Relaxed structures: RhBi

Films of RhBi with (10-10) faces were cut to different thicknesses. Each has the bulk's composition, and bare surfaces. The in-plane lattice was held at the bulk's, and all atoms relaxed.

The (10-10) surface of RhBi (P63/mmc), 3.6 Å film, relaxed in PBE (Quantum ESPRESSO):
4
Lattice="4.1742 0 0 0 5.7187 0 0 0 15.4121" pbc="T T F"
Bi 0 1.43 6.619
Rh 2.087 0 7.706
Rh 2.087 2.859 7.706
Bi 0 4.289 8.793

The (10-10) surface of RhBi (P63/mmc), 7.2 Å film, relaxed in PBE (Quantum ESPRESSO):
8
Lattice="4.1742 0 0 0 5.7187 0 0 0 19.0302" pbc="T T F"
Bi 0 1.43 6.65
Rh 2.087 0.076 7.92
Rh 2.087 2.783 7.92
Bi 0 4.289 8.716
Bi 2.087 1.43 10.314
Rh 0 2.936 11.11
Rh 0 5.642 11.11
Bi 2.087 4.289 12.381

The (10-10) surface of RhBi (P63/mmc), 10.9 Å film, relaxed in PBE (Quantum ESPRESSO):
12
Lattice="4.1742 0 0 0 5.7187 0 0 0 22.6484" pbc="T T F"
Bi 0 1.43 6.606
Rh 2.087 0.028 7.858
Rh 2.087 2.831 7.858
Bi 0 4.289 8.872
Bi 2.087 1.43 10.154
Rh 0 0 11.324
Rh 0 2.859 11.324
Bi 2.087 4.289 12.494
Bi 0 1.43 13.777
Rh 2.087 2.887 14.79
Rh 2.087 5.691 14.79
Bi 0 4.289 16.042

The (10-10) surface of RhBi (P63/mmc), 14.5 Å film, relaxed in PBE (Quantum ESPRESSO):
16
Lattice="4.1742 0 0 0 5.7187 0 0 0 26.2665" pbc="T T F"
Bi 0 1.43 6.619
Rh 2.087 0.042 7.874
Rh 2.087 2.818 7.874
Bi 0 4.289 8.837
Bi 2.087 1.43 10.188
Rh 0 2.88 11.327
Rh 0 5.698 11.327
Bi 2.087 4.289 12.554
Bi 0 1.43 13.712
Rh 2.087 0.02 14.94
Rh 2.087 2.839 14.94
Bi 0 4.289 16.078
Bi 2.087 1.43 17.429
Rh 0 2.901 18.393
Rh 0 5.677 18.393
Bi 2.087 4.289 19.647
